Relaxed structures: In5Ga3Se8

One point defect at a time was put into In5Ga3Se8: Ga vacancy (site 1 of 3); Se vacancy (site 8 of 8). The perfect cell has 32 atoms. Its lattice was held, and the atoms relaxed.

A neutral Ga vacancy (site 1 of 3) in In5Ga3Se8 (Pm), 32-atom cell, spin-polarized, relaxed in r2SCAN+D3(BJ):
31
Lattice="0 -7.823 0 -6.7915 3.9115 0.0029 0.0071 3.9115 -16.6148" pbc="T T T"
Ga -1.144 -1.946 -15.266
Ga -1.144 1.946 -15.266
Ga -4.554 3.911 -15.269
Se -2.437 0 -14.553
Se -5.598 1.818 -14.555
Se -5.598 6.005 -14.555
Se -2.282 3.911 -14.206
Se -1.149 -1.945 -11.078
Se -1.149 1.945 -11.078
Se -4.444 0 -10.974
Se -4.456 3.911 -10.958
In -6.775 0 -9.811
In -6.779 3.911 -9.773
In -3.341 -1.953 -9.598
In -3.341 1.953 -9.598
In -0.006 -3.911 -7.046
In -0.002 0 -7.005
Ga -3.33 -1.96 -6.95
Ga -3.33 1.96 -6.95
Se -4.418 0 -5.858
Se -4.407 3.911 -5.837
Se -1.197 -1.968 -5.72
Se -1.197 1.968 -5.72
Se -2.295 0 -2.653
Se -2.582 -3.911 -2.129
Se -5.552 -2.198 -2.142
Se -5.552 2.198 -2.142
In -1.181 -5.904 -1.272
In -1.181 -1.919 -1.272
In -4.515 0 -1.275
In -4.555 -3.911 -0.085

A neutral Ga vacancy (site 1 of 3) in In5Ga3Se8 (Pm), 32-atom cell, spin-polarized, relaxed in rVV10:
31
Lattice="0 -8.0243 0 -6.9558 4.0121 0.0023 0.0058 4.0121 -16.4631" pbc="T T T"
Ga -1.162 -1.977 -15.091
Ga -1.162 1.977 -15.091
Ga -4.69 4.012 -15.095
Se -2.49 0 -14.326
Se -5.739 1.872 -14.325
Se -5.739 6.152 -14.325
Se -2.339 4.012 -14.036
Se -1.175 -1.993 -11.036
Se -4.553 0 -10.953
Se -1.175 1.993 -11.036
Se -4.568 4.012 -10.929
In -6.935 0 -9.76
In -6.94 4.012 -9.713
In -3.43 -2.002 -9.549
In -3.43 2.002 -9.549
In 0 -4.012 -6.939
In 0.003 0 -6.889
Ga -3.417 -2.01 -6.843
Ga -3.417 2.01 -6.843
Se -4.514 -4.012 -5.695
Se -4.528 0 -5.72
Se -1.225 -2.022 -5.595
Se -1.225 2.022 -5.595
Se -2.35 0 -2.672
Se -2.64 -4.012 -2.213
Se -5.685 -2.254 -2.228
Se -5.685 2.254 -2.228
In -1.195 -6.032 -1.317
In -1.195 -1.992 -1.317
In -4.655 0 -1.321
In -4.663 -4.012 -0.082

A neutral Se vacancy (site 8 of 8) in In5Ga3Se8 (Pm), 32-atom cell, relaxed in r2SCAN+D3(BJ):
31
Lattice="0 -7.823 0 -6.7915 3.9115 0.0029 0.0071 3.9115 -16.6148" pbc="T T T"
Ga -1.091 -1.956 -15.193
Ga -4.485 0.001 -15.195
Ga -1.087 1.956 -15.22
Ga -4.485 3.911 -15.195
Se -2.217 0.012 -14.11
Se -5.618 1.956 -14.11
Se -2.217 3.9 -14.11
Se -5.625 5.867 -14.103
Se -1.105 -1.956 -10.964
Se -4.483 -0.009 -10.914
Se -4.483 3.92 -10.914
In -0.164 -4.292 -9.911
In -0.164 0.381 -9.911
In -3.314 -1.956 -9.561
In -3.678 1.956 -9.404
In -0.043 -3.93 -7.108
In -0.043 0.018 -7.108
Ga -3.344 -1.956 -6.928
Ga -3.354 1.956 -6.774
Se -1.191 -1.956 -5.766
Se -4.47 -0.028 -5.821
Se -4.47 3.939 -5.821
Se -1.203 1.956 -5.685
Se -2.239 -3.913 -2.522
Se -5.635 -1.956 -2.515
Se -2.239 0.002 -2.522
Se -5.625 1.956 -2.538
In -1.107 -5.867 -1.196
In -4.498 -3.916 -1.2
In -1.095 -1.956 -1.218
In -4.498 0.004 -1.2

A neutral Se vacancy (site 8 of 8) in In5Ga3Se8 (Pm), 32-atom cell, relaxed in rVV10:
31
Lattice="0 -8.0243 0 -6.9558 4.0121 0.0023 0.0058 4.0121 -16.4631" pbc="T T T"
Ga -1.127 2.006 -15.05
Ga -1.131 -2.006 -15.024
Ga -4.611 0.001 -15.025
Ga -4.611 4.011 -15.025
Se -2.285 0.012 -13.919
Se -5.769 2.006 -13.918
Se -2.285 4 -13.919
Se -5.776 6.018 -13.903
Se -1.127 -2.006 -10.937
Se -4.58 0 -10.875
Se -4.58 4.012 -10.875
In -0.165 -4.402 -9.879
In -0.165 0.39 -9.879
In -3.39 -2.006 -9.521
In -3.746 2.006 -9.329
In -0.025 -4.03 -7.013
In -0.025 0.018 -7.013
Ga -3.406 -2.006 -6.835
Ga -3.413 2.006 -6.636
Se -4.563 -3.98 -5.693
Se -4.563 -0.032 -5.693
Se -1.202 -2.006 -5.647
Se -1.205 2.006 -5.552
Se -2.307 -4.012 -2.571
Se -5.785 -2.006 -2.568
Se -2.307 0 -2.571
Se -5.774 2.006 -2.594
In -1.134 -2.006 -1.251
In -1.149 -6.018 -1.231
In -4.623 -4.018 -1.235
In -4.623 0.005 -1.235
